Relaxed structures: YSc2InN4

In YSc2InN4, one N atom in 16 (next to 1 In, 3 Sc and 2 Y) was replaced by C, S or Se. All runs used one cell of 32 atoms, in which the atoms and the lattice relaxed.

C substituting for N (next to 1 In, 3 Sc and 2 Y) in YSc2InN4 (I-4m2), 1 in 16, spin-polarized, relaxed in PBE:
32
Lattice="4.691 4.6948 0 -4.691 4.6948 0 0 -4.6948 9.3283" pbc="T T T"
Sc 2.346 2.352 0.002
Y 0.033 4.695 0
Y 4.658 4.695 0
Sc 2.346 7.037 0.002
N 0 2.347 0.114
N 0 7.042 0.114
N -2.346 2.315 2.263
Sc 0 2.347 2.336
N 2.346 2.38 2.263
In -2.346 4.695 2.275
Sc 0 7.042 2.336
N -0.016 0 2.428
N 0.016 4.695 2.428
In 2.346 4.695 2.356
N 0 2.347 4.548
N 0 7.042 4.548
Sc 0.005 0 4.656
Y -2.346 2.349 4.66
Y 2.346 2.346 4.66
Sc -0.005 4.695 4.656
N -2.346 0 4.8
N 2.346 0 4.765
N 0.013 0 6.913
N -0.013 4.695 6.913
In 0 -2.347 7.005
Sc -2.346 0 6.979
Sc 2.346 0 6.973
In 0 2.347 7.005
N 2.346 2.335 7.068
N -2.346 2.36 7.068
N 2.346 0 9.211
C -2.346 0 9.251

S substituting for N (next to 1 In, 3 Sc and 2 Y) in YSc2InN4 (I-4m2), 1 in 16, relaxed in PBE:
32
Lattice="4.7552 4.7159 0 -4.7552 4.7159 0 0 -4.7159 9.4194" pbc="T T T"
Sc 2.378 2.492 0.001
Y 0.136 4.716 0.007
Y 4.619 4.716 0.007
Sc 2.378 6.94 0.001
N 0 2.358 0.109
N 0 7.074 0.109
N -2.378 2.335 2.274
N 2.378 2.381 2.274
N -0.005 0 2.44
Sc 0 2.358 2.355
N 0.005 4.716 2.44
Sc 0 7.074 2.355
In 2.378 4.716 2.467
In -2.378 4.716 2.56
N 0 2.358 4.583
N 0 7.074 4.583
Sc 0.003 0 4.704
Y -2.378 2.36 4.705
Y 2.378 2.356 4.705
Sc -0.003 4.716 4.704
N -2.378 0 4.814
N 2.378 0 4.842
Sc -2.378 0 6.895
N -0.005 0 6.964
Sc 2.378 0 7.004
N 0.005 4.716 6.964
In 0 -2.358 7.064
N -2.378 2.363 7.124
In 0 2.358 7.064
N 2.378 2.353 7.124
N 2.378 0 9.245
S -2.378 0 9.385

Se substituting for N (next to 1 In, 3 Sc and 2 Y) in YSc2InN4 (I-4m2), 1 in 16, relaxed in PBE:
32
Lattice="4.7848 4.7337 0 -4.7848 4.7337 0 0 -4.7337 9.4488" pbc="T T T"
Y 0.175 4.734 0.019
Y 4.61 4.734 0.019
N 0 2.367 0.114
N 0 7.101 0.114
N -2.392 2.326 2.284
N 2.392 2.408 2.284
Sc 0 2.367 2.364
Sc 0 7.101 2.364
N -0.011 0 2.454
N 0.011 4.734 2.454
In 2.392 4.734 2.508
In -2.392 4.734 2.608
N 0 2.367 4.59
N 0 7.101 4.59
Sc 0.005 0 4.718
Y -2.392 2.369 4.719
Y 2.392 2.365 4.719
Sc -0.005 4.734 4.718
N -2.392 0 4.827
N 2.392 0 4.861
Sc -2.392 0 6.884
N -0.003 0 6.975
Sc 2.392 0 7.014
N 0.003 4.734 6.975
In 0 -2.367 7.09
N -2.392 2.377 7.135
In 0 2.367 7.09
N 2.392 2.357 7.135
N 2.392 0 9.23
Sc 2.392 -2.2 9.447
Se -2.392 0 9.428
Sc 2.392 2.2 9.447
